Relaxed structures: TaVO5

Biaxial strain was applied to TaVO5 in the (001) plane. Positive strain is tensile. Indices refer to the conventional cell of the ordered crystal (P2/m). The atoms and the rest of the lattice relaxed, so that the only stress is the imposed one.

TaVO5 (P2/m), relaxed in PBEsol (VASP):
{"group": "P2/m", "cell": {"a": 5.422, "b": 3.423, "c": 11.802, "beta": 91.65}, "sites": [["O", "1a", 0, 0, 0], ["O", "1g", 0.5, 0, 0.5], ["O", "2m", 0.114, 0, 0.2357], ["O", "2m", 0.3908, 0, 0.719], ["O", "2n", 0.2615, 0.5, 0.379], ["O", "2n", 0.3023, 0.5, 0.8852], ["Ta", "2m", 0.1568, 0, 0.8567], ["V", "2m", 0.3627, 0, 0.3611]]}

TaVO5 (P2/m), +1% biaxial strain in the (001) plane, relaxed in PBEsol (VASP):
{"group": "P2/m", "cell": {"a": 5.477, "b": 3.458, "c": 11.752, "beta": 91.88}, "sites": [["O", "1a", 0, 0, 0], ["O", "1g", 0.5, 0, 0.5], ["O", "2m", 0.1123, 0, 0.2373], ["O", "2m", 0.3915, 0, 0.7206], ["O", "2n", 0.2718, 0.5, 0.377], ["O", "2n", 0.2942, 0.5, 0.8847], ["Ta", "2m", 0.155, 0, 0.8564], ["V", "2m", 0.3656, 0, 0.3601]]}

TaVO5 (P2/m), +2% biaxial strain in the (001) plane, relaxed in PBEsol (VASP):
{"group": "P2/m", "cell": {"a": 5.531, "b": 3.492, "c": 11.715, "beta": 92.24}, "sites": [["O", "1a", 0, 0, 0], ["O", "1g", 0.5, 0, 0.5], ["O", "2m", 0.1139, 0, 0.2385], ["O", "2m", 0.3883, 0, 0.7218], ["O", "2n", 0.2845, 0.5, 0.8838], ["O", "2n", 0.2852, 0.5, 0.3739], ["Ta", "2m", 0.1514, 0, 0.8559], ["V", "2m", 0.3711, 0, 0.3585]]}

TaVO5 (P2/m), +3% biaxial strain in the (001) plane, relaxed in PBEsol (VASP):
{"group": "P2/m", "cell": {"a": 5.586, "b": 3.526, "c": 11.685, "beta": 92.69}, "sites": [["O", "1a", 0, 0, 0], ["O", "1g", 0.5, 0, 0.5], ["O", "2m", 0.1181, 0, 0.2394], ["O", "2m", 0.382, 0, 0.7226], ["O", "2n", 0.2736, 0.5, 0.8825], ["O", "2n", 0.3013, 0.5, 0.37], ["Ta", "2m", 0.1462, 0, 0.8552], ["V", "2m", 0.3789, 0, 0.3566]]}

TaVO5 (P2/m), +3% biaxial strain in the (001) plane, other dimensions held, relaxed in PBEsol (VASP):
{"group": "P2/m", "cell": {"a": 5.586, "b": 3.526, "c": 11.801, "beta": 91.72}, "sites": [["O", "1a", 0, 0, 0], ["O", "1g", 0.5, 0, 0.5], ["O", "2m", 0.1367, 0, 0.2369], ["O", "2m", 0.3661, 0, 0.7183], ["O", "2n", 0.2598, 0.5, 0.876], ["O", "2n", 0.3078, 0.5, 0.3696], ["Ta", "2m", 0.1316, 0, 0.8522], ["V", "2m", 0.3878, 0, 0.3572]]}
